Computed properties of Cs2InAlBr2Cl4 (I4/mmm)

This crystal was built from Cs2InAlBr6 (Fm-3m) by replacing 66.7% of the Br by Cl in an ordered pattern.

PBEsol: plane-wave DFT (GPAW), gave the structure
HSE06: hybrid DFT (VASP), at the PBEsol geometry
SevenNet-0+D3(BJ): machine-learned potential, relaxed for itself

Computing times, on virtual CPUs of a shared server
Method | k-points | One run
PBEsol (GPAW) | 4×4×4 | 2.1 min on 2 CPUs
HSE06 (VASP) | 2×2×2 | not given
SevenNet-0+D3(BJ) | n/a | under 1 s on 1 CPU
One run is the wall time to compute the 10-atom cell from scratch, at fixed geometry with those k-points, plus any analysis of its bands, orbitals and charges, which differs between methods.

The formation energy's elemental references include the Br2 molecule.

The crystal is tetragonal (I4/mmm). Its primitive cell in extended XYZ format, in Å:
10
Lattice="0 5.3017 5.3017 5.5849 0 5.3017 5.5849 5.3017 0" pbc="T T T"
Al 0 0 0
Br 2.541 5.302 5.302
Br 8.628 5.302 5.302
Cl 5.585 5.302 2.324
Cl 5.585 2.324 5.302
Cl 5.585 8.28 5.302
Cl 5.585 5.302 8.28
In 5.585 5.302 5.302
Cs 8.377 7.953 7.953
Cs 2.792 2.651 2.651

Al has 2 Br at 2.54 and 4 Cl at 2.32 Å; In has 2 Br at 3.04 and 4 Cl at 2.98 Å.

Property | Method and value
Band gap (eV) | PBEsol gives 2.24, HSE06 gives 3.05
Formation energy (eV/atom) | PBEsol gives −1.599, SevenNet-0+D3(BJ) gives −1.719
Volume per atom (Å³) | PBEsol gives 31.40, SevenNet-0+D3(BJ) gives 32.41
Harmonic-mean electron mass (m_e) | PBEsol gives 0.381
Harmonic-mean hole mass (m_e) | PBEsol gives 0.80

In PBEsol the gap is indirect; the valence edge is mainly Br p and In s; the conduction edge is mainly Al s and In p. mBJ in the program VASP has no result, as it failed a test of convergence.

At 0 K, PBEsol finds it unstable, with imaginary vibration at the zone centre (down to 27i cm⁻¹).